Tetragonal MgTiPdIn from first principles

MgTiPdIn was derived from MgTiCuIn (P4mm) by replacing Cu by Pd.

How was it computed?
r2SCAN: meta-GGA DFT (our DFT code), gave the structure
HSE06: hybrid DFT (our DFT code), relaxed for itself

Computing times, on virtual CPUs of a shared AMD EPYC server
Method | k-points | One run
r2SCAN (our DFT code) | 12×12×5 | 38 s on 1 CPU
LAK (VASP) | 12×12×5 | not given
HSEsol (our DFT code) | 10×10×4 | 76 s on 2 CPUs
HSE06 (our DFT code) | 10×10×4 | 86 s on 2 CPUs
One run is the wall time to compute the 4-atom cell from scratch, at fixed geometry with those k-points, plus any analysis of its bands, orbitals and charges, which differs between methods.

The plasma energy is the unscreened one, from the bands' slopes on the Fermi surface, which was sampled on a fine grid of its own, and not on the k-mesh. It is not the plasmon's energy, which is shifted by transitions between bands. Among metals that have been measured, Drude fits to optical data mostly come within 10% of such values for simple and noble metals. They are up to about 40% lower for transition metals and their compounds, and lower still for strongly correlated ones. The mean over directions is a root mean square. The product ρλ of resistivity and mean free path follows from the Fermi surface alone, which was sampled on a fine grid of its own, and not on the k-mesh. It assumes one mean free path λ for all electrons, and gives neither ρ nor λ by itself. The smaller it is, the less resistivity a thin film's or wire's surfaces add. As a guide to real films it is rough: among metals that have been measured, fits to resistivity against thickness match it for some, and are larger for most, at times tenfold. The mean over directions is a harmonic one, and can be far from the value in any one direction: here the values in the basal plane and along c differ by a factor of up to 1.6. HSE06 tends to make a metal's bands too wide and its moments too large, so a GGA is often nearer to measurement.

Where are the atoms?
Tetragonal, P4mm (No. 99), with a = 3.116 Å, c = 7.493 Å
Mg 1a (0, 0, 0.995)
Ti 1a (0, 0, 0.424)
Pd 1b (1/2, 1/2, 0.217)
In 1b (1/2, 1/2, 0.690)

What does the calculation predict?
Property | Method and value
Formation energy (eV/atom) | r2SCAN gives −0.416, HSE06 gives −0.446
Volume per atom (Å³) | r2SCAN gives 18.19, HSE06 gives 18.23
Drude plasma energy (mean over directions), in eV | r2SCAN gives 4.06
Resistivity times mean free path, ρλ (mean over directions), in 10⁻¹⁶ Ω m² | r2SCAN gives 14.0

It has no band gap in r2SCAN, and the states at the Fermi level are mainly Ti d. It has none in HSEsol or HSE06 either.

What is known of its stability?
At 0 K, PBEsol in our DFT code finds an imaginary vibration in a supercell of 128 atoms, which may only come from too few k-points, though PBEsol in the program VASP finds no imaginary vibration at the zone centre.